Hexagonal Cr4CAsP from first principles

The starting structure is that of V4CP2 (P-62m), with V replaced by Cr, and the P on one of its sites replaced by As.

Method
VASP relaxed the atoms and the lattice in PBE, with PBE PAW potentials (C, P, Cr_pv, As), a 520 eV cutoff, Gaussian smearing of 0.1 eV and 3×3×9 k-points along the computed cell's own vectors. The spins are collinear and spin–orbit coupling is left out, so no moment has an orbital part. An atom's moment is the part within a sphere round it, so the atoms' moments needn't add up to the cell's. In a test, a search of spin orders like the one below ended with antiparallel spins for three in four known antiferromagnets, and with parallel ones for seven in eight ferromagnets.

Computing times, on virtual CPUs of a shared Intel Xeon server
Method | k-points | Work | Runs | Total CPU time
PBE (VASP) | 3×3×9 | 1 cell of 21 atoms, relaxed | 5 | 5.3 h
A total includes any relaxation, mostly from another method's geometry, and further runs for band edges, spin states, other properties or references, whose cells and meshes can differ.

The PBE formation energy is against the pure elements, each relaxed by the same method, and has no fitted corrections. In a test on known compounds, such values lay typically 0.05 eV per atom from measured enthalpies, and over 0.18 in one case of ten. It doesn't show whether the crystal is stable against other compounds.

Structure
The crystal is hexagonal (P-62m). Its 21-atom cell in POSCAR format:
Cr4CAsP
1.0
9.6097 0 0
-4.8048 8.3222 0
0 0 3.0225
C P Cr As
3 3 12 3
Direct
0 0.6613 0
0.3387 0.3387 0
0.6613 0 0
0 0 0
0.6667 0.3333 0.5
0.3333 0.6667 0.5
0.8089 0 0.5
0.1911 0.1911 0.5
0 0.8089 0.5
0 0.5361 0.5
0.4639 0.4639 0.5
0.5361 0 0.5
0.4628 0.2275 0
0.7725 0.2354 0
0.7646 0.5372 0
0.5372 0.7646 0
0.2354 0.7725 0
0.2275 0.4628 0
0 0.2877 0.5
0.7123 0.7123 0.5
0.2877 0 0.5

Spin moments in μB, in the same order of atoms:
PBE: 0.00 0.00 0.00 0.00 0.00 0.00 0.00 0.00 0.00 0.00 0.00 0.00 0.00 0.00 0.00 0.00 0.00 0.00 0.00 0.00 0.00

Results
Net spin moment of the 21-atom cell: PBE gives 0.01 μB
Formation energy: PBE gives −0.200 eV/atom
Volume: PBE gives 11.51 Å³ per atom

In PBE the state given has no atom with a moment of 0.1 μB or more, and no gap or one of under 0.1 eV. Its spins started with sizes of 3 μB on Cr. The crystal was first relaxed from a start with parallel spins, and two other patterns of signs were then tried at that geometry. The first state is the one given. The nearest other had antiparallel spins that cancel, and lay within 1 meV per atom of Cr of it, above or below. So small a difference leaves the true order open. The relaxation kept the symmetry of the atoms and their starting spins. Any distortions of under 0.02 Å were then averaged out.